Relaxed structures: LiSr3SbO6

In LiSr3SbO6, one Li atom in 4 was replaced by Mn or Zn. All runs used one cell of 44 atoms, in which the atoms and the lattice relaxed.

Mn substituting for Li in LiSr3SbO6 (R-3c), 1 in 4, spin-polarized, relaxed in PBE:
{"group": "R32", "cell": {"a": 9.914, "c": 22.823}, "sites": [["Li", "3a", 0, 0, 0], ["Li", "6c", 0, 0, 0.2458], ["Mn", "3b", 0, 0, 0.5], ["O", "18f", 0.0236, 0.1735, 0.4283], ["O", "18f", 0.0251, 0.1776, 0.9273], ["O", "18f", 0.0252, 0.8485, 0.1773], ["O", "18f", 0.0271, 0.8463, 0.6781], ["Sb", "6c", 0, 0, 0.1245], ["Sb", "6c", 0, 0, 0.3715], ["Sr", "9d", 0, 0.3473, 0], ["Sr", "9e", 0, 0.3533, 0.5], ["Sr", "18f", 0.0004, 0.6494, 0.2495]]}

Zn substituting for Li in LiSr3SbO6 (R-3c), 1 in 4, relaxed in PBE:
{"group": "R32", "cell": {"a": 9.929, "c": 22.766}, "sites": [["Li", "3a", 0, 0, 0], ["Li", "6c", 0, 0, 0.2465], ["O", "18f", 0.0245, 0.1776, 0.9274], ["O", "18f", 0.0246, 0.848, 0.1774], ["O", "18f", 0.0264, 0.175, 0.4294], ["O", "18f", 0.0278, 0.8474, 0.6771], ["Sb", "6c", 0, 0, 0.1246], ["Sb", "6c", 0, 0, 0.373], ["Sr", "9d", 0, 0.3479, 0], ["Sr", "9e", 0, 0.3538, 0.5], ["Sr", "18f", 0.001, 0.6505, 0.7504], ["Zn", "3b", 0, 0, 0.5]]}
